Relaxed structures: Ba2ZrTiN4

One point defect at a time was put into Ba2ZrTiN4: N vacancy (next to 1 Ti); Ba vacancy (14-fold site); Zr-on-Ba antisite (14-fold site). The perfect cell has 32 atoms. Its lattice was held, and the atoms relaxed.

Ba2ZrTiN4 (P4mm), relaxed in PBEsol (VASP):
{"group": "P4mm", "cell": {"a": 4.032, "c": 8.205}, "sites": [["Ba", "1a", 0, 0, 0.0003], ["Ba", "1b", 0.5, 0.5, 0.6815], ["N", "1a", 0, 0, 0.6478], ["N", "1b", 0.5, 0.5, 0.0153], ["N", "2c", 0, 0.5, 0.3053], ["Ti", "1b", 0.5, 0.5, 0.236], ["Zr", "1a", 0, 0, 0.4042]]}

A neutral N vacancy (next to 1 Ti) in Ba2ZrTiN4 (P4mm), 32-atom cell, spin-polarized, relaxed in PBEsol (VASP):
{"group": "I4mm", "cell": {"a": 8.064, "c": 16.411}, "sites": [["Ba", "2a", 0, 0, 0.4085], ["Ba", "2a", 0, 0, 0.9107], ["Ba", "4b", 0, 0.5, 0.4095], ["Ba", "8c", 0.2447, 0.2447, 0.25], ["N", "2a", 0, 0, 0.2416], ["N", "4b", 0, 0.5, 0.2433], ["N", "8c", 0.2481, 0.2481, 0.9262], ["N", "8d", 0, 0.2486, 0.5991], ["N", "8d", 0, 0.2504, 0.0979], ["Ti", "2a", 0, 0, 0.1294], ["Ti", "2a", 0, 0, 0.6187], ["Ti", "4b", 0, 0.5, 0.132], ["Zr", "8c", 0.2495, 0.2495, 0.0487]]}

A neutral Ba vacancy (14-fold site) in Ba2ZrTiN4 (P4mm), 32-atom cell, spin-polarized, relaxed in PBEsol (VASP):
{"group": "I4mm", "cell": {"a": 8.064, "c": 16.411}, "sites": [["Ba", "2a", 0, 0, 0.5055], ["Ba", "4b", 0, 0.5, 0.0002], ["Ba", "8c", 0.2416, 0.2416, 0.1546], ["N", "2a", 0, 0, 0.1829], ["N", "2a", 0, 0, 0.6794], ["N", "4b", 0, 0.5, 0.1744], ["N", "8c", 0.2372, 0.2372, 0.4913], ["N", "8d", 0, 0.252, 0.3472], ["N", "8d", 0, 0.2527, 0.8473], ["Ti", "8c", 0.249, 0.249, 0.8822], ["Zr", "2a", 0, 0, 0.3033], ["Zr", "2a", 0, 0, 0.8032], ["Zr", "4b", 0, 0.5, 0.2976]]}

A neutral Zr-on-Ba antisite (14-fold site) in Ba2ZrTiN4 (P4mm), 32-atom cell, spin-polarized, relaxed in PBEsol (VASP):
{"group": "I4mm", "cell": {"a": 8.064, "c": 16.411}, "sites": [["Ba", "2a", 0, 0, 0.4973], ["Ba", "4b", 0, 0.5, 0.0043], ["Ba", "8c", 0.2499, 0.2499, 0.6598], ["N", "2a", 0, 0, 0.1499], ["N", "2a", 0, 0, 0.6663], ["N", "4b", 0, 0.5, 0.1772], ["N", "8c", 0.2048, 0.2048, 0.9947], ["N", "8d", 0, 0.2468, 0.3531], ["N", "8d", 0, 0.2476, 0.8395], ["Ti", "8c", 0.2366, 0.2366, 0.8832], ["Zr", "2a", 0, 0, 0.0222], ["Zr", "2a", 0, 0, 0.2992], ["Zr", "2a", 0, 0, 0.7915], ["Zr", "4b", 0, 0.5, 0.2988]]}
